Relaxed structures: Hf2S

One point defect at a time was put into Hf2S: S vacancy; S interstitial. The perfect cell has 24 atoms. Its lattice was held, and the atoms relaxed.

A neutral S interstitial in Hf2S (P63/mmc), 24-atom cell, relaxed in PBE (VASP):
{"group": "P-3m1", "cell": {"a": 6.764, "c": 11.79}, "sites": [["Hf", "2d", "1/3", "2/3", 0.6023], ["Hf", "2d", "1/3", "2/3", 0.9003], ["Hf", "6i", 0.1673, 0.3346, 0.0988], ["Hf", "6i", 0.1713, 0.3426, 0.387], ["S", "1b", 0, 0, 0.5], ["S", "2c", 0, 0, 0.2414], ["S", "6i", 0.0037, 0.5019, 0.7549]]}
